Relaxed structures: AuAl

Superlattices of AuAl and AgAl were built with (010) interfaces. Each has n planes of Au and then n of Ag, and n was varied. Each stands free: its atoms and lattice relaxed, so the two kinds of layer share one in-plane lattice. The two pure crystals are given unstrained, in the same structure.

AuAl (P21/m), relaxed in r2SCAN:
{"group": "P2_1/m", "cell": {"a": 6.363, "b": 3.358, "c": 6.41, "beta": 92.69}, "sites": [["Al", "2e", 0.0477, 0.75, 0.821], ["Al", "2e", 0.4213, 0.75, 0.3194], ["Au", "2e", 0.1918, 0.25, 0.5221], ["Au", "2e", 0.3118, 0.25, 0.9943]]}

AuAl (P21/m), relaxed in PBEsol:
{"group": "P2_1/m", "cell": {"a": 6.344, "b": 3.317, "c": 6.421, "beta": 93.03}, "sites": [["Al", "2e", 0.0437, 0.75, 0.8201], ["Al", "2e", 0.4193, 0.75, 0.3184], ["Au", "2e", 0.1914, 0.25, 0.5266], ["Au", "2e", 0.3131, 0.25, 0.9938]]}

AuAl (P21/m), relaxed in HSE06:
{"group": "P2_1/m", "cell": {"a": 6.423, "b": 3.287, "c": 6.464, "beta": 93.03}, "sites": [["Al", "2e", 0.0406, 0.75, 0.8207], ["Al", "2e", 0.4217, 0.75, 0.3191], ["Au", "2e", 0.1918, 0.25, 0.5256], ["Au", "2e", 0.3121, 0.25, 0.9912]]}

AgAuAl2 (Pm), 1 + 1 superlattice, relaxed in PBEsol:
{"group": "Pm", "cell": {"a": 6.498, "b": 3.166, "c": 6.525, "beta": 93.76}, "sites": [["Ag", "1b", 0.5356, 0.5, 0.193], ["Ag", "1b", 0.9856, 0.5, 0.312], ["Al", "1a", 0.321, 0, 0.4285], ["Al", "1a", 0.821, 0, 0.021], ["Al", "1b", 0.1792, 0.5, 0.9641], ["Al", "1b", 0.6812, 0.5, 0.5863], ["Au", "1a", 0.0108, 0, 0.679], ["Au", "1a", 0.4656, 0, 0.8161]]}

AgAuAl2 (Pm), 1 + 1 superlattice, relaxed in HSE06:
{"group": "Pm", "cell": {"a": 6.497, "b": 3.199, "c": 6.6, "beta": 93.6}, "sites": [["Ag", "1b", 0.5314, 0.5, 0.1927], ["Ag", "1b", 0.9869, 0.5, 0.3115], ["Al", "1a", 0.3237, 0, 0.4337], ["Al", "1a", 0.8221, 0, 0.0202], ["Al", "1b", 0.1768, 0.5, 0.9591], ["Al", "1b", 0.6806, 0.5, 0.5875], ["Au", "1a", 0.0112, 0, 0.6777], ["Au", "1a", 0.4674, 0, 0.8177]]}

AgAuAl2 (P-1), 2 + 2 superlattice, relaxed in PBEsol:
{"group": "P-1", "cell": {"a": 6.261, "b": 6.527, "c": 6.542, "alpha": 86.1, "beta": 89.99, "gamma": 89.98}, "sites": [["Ag", "2i", 0.1264, 0.1872, 0.4639], ["Ag", "2i", 0.1279, 0.3193, 0.0168], ["Al", "2i", 0.1257, 0.9697, 0.8236], ["Al", "2i", 0.1264, 0.5837, 0.3205], ["Al", "2i", 0.3761, 0.0223, 0.1831], ["Al", "2i", 0.3767, 0.4247, 0.6818], ["Au", "2i", 0.3754, 0.8086, 0.5368], ["Au", "2i", 0.3775, 0.687, 0.9919]]}

AgAuAl2 (P-1), 2 + 2 superlattice, relaxed in HSE06:
{"group": "P-1", "cell": {"a": 6.297, "b": 6.572, "c": 6.592, "alpha": 86.02, "beta": 89.97, "gamma": 89.99}, "sites": [["Ag", "2i", 0.3705, 0.9839, 0.6802], ["Ag", "2i", 0.3728, 0.5336, 0.813], ["Al", "2i", 0.1211, 0.3197, 0.5729], ["Al", "2i", 0.1239, 0.817, 0.9804], ["Al", "2i", 0.3712, 0.6778, 0.4157], ["Al", "2i", 0.3743, 0.1739, 0.0327], ["Au", "2i", 0.1211, 0.009, 0.3127], ["Au", "2i", 0.1239, 0.4624, 0.1904]]}

AgAuAl2 (Pm), 3 + 3 superlattice, relaxed in r2SCAN:
{"group": "Pm", "cell": {"a": 6.584, "b": 9.373, "c": 6.584, "beta": 93.9}, "sites": [["Ag", "1a", 0.1818, 0, 0.5389], ["Ag", "1a", 0.3233, 0, 0.9816], ["Ag", "2c", 0.683, 0.1664, 0.015], ["Ag", "2c", 0.8121, 0.1657, 0.4613], ["Al", "1a", 0.579, 0, 0.6749], ["Al", "1a", 0.9785, 0, 0.1736], ["Al", "1b", 0.0326, 0.5, 0.8162], ["Al", "1b", 0.4222, 0.5, 0.3185], ["Al", "2c", 0.0284, 0.1679, 0.8234], ["Al", "2c", 0.4178, 0.1659, 0.3227], ["Al", "2c", 0.572, 0.3327, 0.6801], ["Al", "2c", 0.9759, 0.3345, 0.1813], ["Au", "1b", 0.6938, 0.5, 0.0021], ["Au", "1b", 0.8009, 0.5, 0.4663], ["Au", "2c", 0.19, 0.3312, 0.5348], ["Au", "2c", 0.3147, 0.3323, 0.9954]]}

AgAuAl2 (Pm), 3 + 3 superlattice, relaxed in PBEsol:
{"group": "Pm", "cell": {"a": 6.536, "b": 9.306, "c": 6.579, "beta": 93.93}, "sites": [["Ag", "1a", 0.1831, 0, 0.54], ["Ag", "1a", 0.3221, 0, 0.9797], ["Ag", "2c", 0.683, 0.166, 0.0174], ["Ag", "2c", 0.8119, 0.1655, 0.4602], ["Al", "1a", 0.5805, 0, 0.6779], ["Al", "1a", 0.9802, 0, 0.1761], ["Al", "1b", 0.0298, 0.5, 0.8152], ["Al", "1b", 0.4211, 0.5, 0.3167], ["Al", "2c", 0.0252, 0.1674, 0.8213], ["Al", "2c", 0.4175, 0.1655, 0.3203], ["Al", "2c", 0.5747, 0.3324, 0.6821], ["Al", "2c", 0.977, 0.3343, 0.1825], ["Au", "1b", 0.6921, 0.5, 0.0054], ["Au", "1b", 0.8021, 0.5, 0.4651], ["Au", "2c", 0.1906, 0.3311, 0.5357], ["Au", "2c", 0.3146, 0.332, 0.9924]]}

AgAuAl2 (Pm), 3 + 3 superlattice, relaxed in HSE06:
{"group": "Pm", "cell": {"a": 6.6, "b": 9.349, "c": 6.615, "beta": 94.05}, "sites": [["Ag", "1a", 0.1821, 0, 0.5383], ["Ag", "1a", 0.3234, 0, 0.9802], ["Ag", "2c", 0.6827, 0.1675, 0.0169], ["Ag", "2c", 0.8124, 0.1665, 0.4613], ["Al", "1a", 0.5793, 0, 0.6754], ["Al", "1a", 0.9794, 0, 0.1737], ["Al", "1b", 0.0281, 0.5, 0.8159], ["Al", "1b", 0.4222, 0.5, 0.3181], ["Al", "2c", 0.0268, 0.1679, 0.8229], ["Al", "2c", 0.417, 0.1673, 0.322], ["Al", "2c", 0.5726, 0.3339, 0.6807], ["Al", "2c", 0.9792, 0.3345, 0.1818], ["Au", "1b", 0.6935, 0.5, 0.0064], ["Au", "1b", 0.8021, 0.5, 0.4651], ["Au", "2c", 0.1898, 0.3322, 0.536], ["Au", "2c", 0.3144, 0.3334, 0.9919]]}

AgAl (P21/m), relaxed in r2SCAN:
{"group": "P2_1/m", "cell": {"a": 6.661, "b": 3.011, "c": 6.738, "beta": 95.09}, "sites": [["Ag", "2e", 0.02, 0.25, 0.6795], ["Ag", "2e", 0.4528, 0.25, 0.8148], ["Al", "2e", 0.1772, 0.75, 0.9926], ["Al", "2e", 0.3234, 0.25, 0.418]]}

AgAl (P21/m), relaxed in PBEsol:
{"group": "P2_1/m", "cell": {"a": 6.63, "b": 3.01, "c": 6.666, "beta": 94.61}, "sites": [["Ag", "2e", 0.0208, 0.25, 0.6802], ["Ag", "2e", 0.4553, 0.25, 0.8144], ["Al", "2e", 0.1787, 0.75, 0.9891], ["Al", "2e", 0.3208, 0.25, 0.419]]}

AgAl (P21/m), relaxed in HSE06:
{"group": "P2_1/m", "cell": {"a": 6.714, "b": 2.995, "c": 6.815, "beta": 94.8}, "sites": [["Ag", "2e", 0.0205, 0.25, 0.6797], ["Ag", "2e", 0.4542, 0.25, 0.8152], ["Al", "2e", 0.1776, 0.75, 0.9925], ["Al", "2e", 0.3232, 0.25, 0.4207]]}
